Relaxed structures: ZrTi3O8

One point defect at a time was put into ZrTi3O8: O vacancy (site 7 of 8); Zr interstitial. The perfect cell has 24 atoms. Its lattice was held, and the atoms relaxed.

A neutral O vacancy (site 7 of 8) in ZrTi3O8 (Pm), 24-atom cell, relaxed in PBE (Quantum ESPRESSO):
23
Lattice="-6.0936 3.836 0.0419 6.0936 3.836 -0.0419 0.0634 -3.836 -9.2349" pbc="T T T"
O 3.31 -0.02 -8.388
O -2.783 0.02 -8.346
Ti 3.105 1.918 -7.997
Ti -2.962 1.918 -7.928
O 1.509 1.918 -7.138
O -1.436 -1.918 -6.943
O -4.414 1.918 -6.852
Ti 0.073 -1.918 -5.986
Ti 0.049 1.918 -6.011
O 0.104 0.023 -5.547
O 0.104 3.813 -5.547
O -0.343 1.918 -4.009
O -0.161 5.754 -4.001
Zr -0.018 0.018 -3.366
Zr -0.018 3.818 -3.366
O 1.633 3.791 -2.318
O -4.461 3.881 -2.276
O 4.567 3.819 -2.115
O -1.527 3.853 -2.073
Ti 3.056 3.82 -1.163
Ti -3.037 3.853 -1.121
O -3.185 1.918 -0.653
O 2.943 1.918 -0.694

A neutral Zr interstitial in ZrTi3O8 (Pm), 24-atom cell, spin-polarized, relaxed in PBE (Quantum ESPRESSO):
25
Lattice="-6.0936 3.836 0.0419 6.0936 3.836 -0.0419 0.0634 -3.836 -9.2349" pbc="T T T"
O -2.844 0 -8.39
O 2.924 0 -8.389
Ti 3.07 1.979 -8.067
Ti -3.024 1.857 -8.025
O 1.483 -1.872 -6.996
O 1.483 1.872 -6.996
O 4.382 1.667 -6.703
O -1.712 2.169 -6.661
Zr 2.369 0 -6.337
Ti -0.062 -1.99 -5.875
Ti -0.062 1.99 -5.875
O 0.365 0 -5.447
O 0.266 3.836 -5.414
O -0.245 1.902 -3.873
O -0.245 5.77 -3.873
Zr 0.167 3.836 -3.28
Zr 0.099 0 -3.207
O -4.178 3.836 -2.503
O 1.937 3.836 -2.483
O -1.208 3.836 -1.855
O 4.879 3.836 -1.768
Ti -2.862 3.836 -1.181
Ti 3.185 3.836 -1.129
O 3.028 1.895 -0.784
O -3.066 1.941 -0.742
